Relaxed structures: ThBi

A uniaxial stress strained ThBi along [0001]. Positive strain is tensile. The atoms and the rest of the lattice relaxed, so that the only stress is the imposed one.

ThBi (R-3m), unstable to distortion according to a learned potential, relaxed in OFR2 (VASP):
{"group": "R-3m", "cell": {"a": 3.65, "c": 15.71}, "sites": [["Bi", "3b", 0, 0, 0.5], ["Th", "3a", 0, 0, 0]]}

ThBi (R-3m), -2% uniaxial strain along [0001], relaxed in PBEsol (our DFT code):
{"group": "R-3m", "cell": {"a": 3.665, "c": 15.437}, "sites": [["Bi", "3b", 0, 0, 0.5], ["Th", "3a", 0, 0, 0]]}

ThBi (R-3m), -2% uniaxial strain along [0001], relaxed in OFR2 (VASP):
{"group": "R-3m", "cell": {"a": 3.694, "c": 15.408}, "sites": [["Bi", "3b", 0, 0, 0.5], ["Th", "3a", 0, 0, 0]]}

ThBi (R-3m), -1% uniaxial strain along [0001], relaxed in PBEsol (our DFT code):
{"group": "R-3m", "cell": {"a": 3.645, "c": 15.595}, "sites": [["Bi", "3b", 0, 0, 0.5], ["Th", "3a", 0, 0, 0]]}

ThBi (R-3m), -1% uniaxial strain along [0001], relaxed in OFR2 (VASP):
{"group": "R-3m", "cell": {"a": 3.669, "c": 15.565}, "sites": [["Bi", "3b", 0, 0, 0.5], ["Th", "3a", 0, 0, 0]]}

ThBi (R-3m), +1% uniaxial strain along [0001], relaxed in PBEsol (our DFT code):
{"group": "R-3m", "cell": {"a": 3.61, "c": 15.91}, "sites": [["Bi", "3b", 0, 0, 0.5], ["Th", "3a", 0, 0, 0]]}

ThBi (R-3m), +1% uniaxial strain along [0001], relaxed in OFR2 (VASP):
{"group": "R-3m", "cell": {"a": 3.629, "c": 15.88}, "sites": [["Bi", "3b", 0, 0, 0.5], ["Th", "3a", 0, 0, 0]]}

ThBi (R-3m), +2% uniaxial strain along [0001], relaxed in PBEsol (our DFT code):
{"group": "R-3m", "cell": {"a": 3.595, "c": 16.067}, "sites": [["Bi", "3b", 0, 0, 0.5], ["Th", "3a", 0, 0, 0]]}

ThBi (R-3m), +2% uniaxial strain along [0001], relaxed in OFR2 (VASP):
{"group": "R-3m", "cell": {"a": 3.611, "c": 16.037}, "sites": [["Bi", "3b", 0, 0, 0.5], ["Th", "3a", 0, 0, 0]]}

ThBi (R-3m), +2% uniaxial strain along [0001], other dimensions held, relaxed in PBEsol (our DFT code):
{"group": "R-3m", "cell": {"a": 3.627, "c": 16.067}, "sites": [["Bi", "3b", 0, 0, 0.5], ["Th", "3a", 0, 0, 0]]}

ThBi (R-3m), +2% uniaxial strain along [0001], other dimensions held, relaxed in OFR2 (VASP):
{"group": "R-3m", "cell": {"a": 3.648, "c": 16.037}, "sites": [["Bi", "3b", 0, 0, 0.5], ["Th", "3a", 0, 0, 0]]}
